Computed properties of TiTaMoGa (P4mm)

TiTaMoGa was modelled from TiTaMoZn (P4mm) by replacing Zn by Ga.

How was it computed?
The geometry is from r2SCAN (our DFT code, 500 eV cutoff) under symmetry constraints. Values from the hybrid HSE06 (our DFT code) follow a separate relaxation.

Computing times, on virtual CPUs of a shared AMD EPYC server
Method | k-points | One run
r2SCAN (our DFT code) | 11×11×6 | 45 s on 1 CPU
r2SCAN+rVV10 (our DFT code) | 11×11×6 | 24 s on 1 CPU
SCAN+rVV10 (VASP) | 11×11×6 | not given
HSE06 (our DFT code) | 9×9×5 | 50 s on 2 CPUs
One run is the wall time to compute the 4-atom cell from scratch, at fixed geometry with those k-points, plus any analysis of its bands, orbitals and charges, which differs between methods.

The plasma energy is the unscreened one, from the bands' slopes on the Fermi surface, which was sampled on a fine grid of its own, and not on the k-mesh. It is not the plasmon's energy, which is shifted by transitions between bands. Among metals that have been measured, Drude fits to optical data mostly come within 10% of such values for simple and noble metals. They are up to about 40% lower for transition metals and their compounds, and lower still for strongly correlated ones. The mean over directions is a root mean square. Spin-orbit coupling can matter with Ta: in tests on metals with 5d elements, it lowered the plasma energy by 5% typically and 17% at most. The resistivity is only the part that phonons cause in a perfect, ordered crystal, by the Boltzmann equation with harmonic phonons and no thermal expansion. In tests, half of 74 compounds measured 1.1 to 2 times r2SCAN's value, or 1.2 to 2.1 times PBEsol's, in part from their defects. A quarter measured more, carbides often several times as much, and a few about a third less than was computed. Spin-orbit coupling is left out, and can matter with Ta: in tests with Ta, W, Re, Ir and Pt, leaving it out put the resistivity 4 to 36% low. The mean over directions is the inverse of the mean conductivity, and is near a polycrystal's value. HSE06 tends to make a metal's bands too wide and its moments too large, so a GGA is often nearer to measurement.

Where are the atoms?
Tetragonal, P4mm (No. 99), with a = 3.279 Å, c = 5.993 Å
Ti 1a (0, 0, 0.000)
Ga 1b (1/2, 1/2, 0.752)
Mo 1b (1/2, 1/2, 0.245)
Ta 1a (0, 0, 0.489)

What does the calculation predict?
Formation energy (eV/atom): r2SCAN gives −0.346, HSE06 gives −0.371
Volume per atom (Å³): r2SCAN gives 16.11, HSE06 gives 16.07
Resistivity from phonons at 300 K (mean over directions), in μΩ cm: r2SCAN gives 27.1
Drude plasma energy (mean over directions), in eV: r2SCAN gives 3.09

It has no band gap in r2SCAN, and the states at the Fermi level are mainly Ti d and Ta d. It has none in HSE06 either. Local-orbital PBEsol in the program CP2K has no result, as it failed a test of convergence.

What is known of its stability?
At 0 K, r2SCAN finds no imaginary vibration in a supercell of 128 atoms.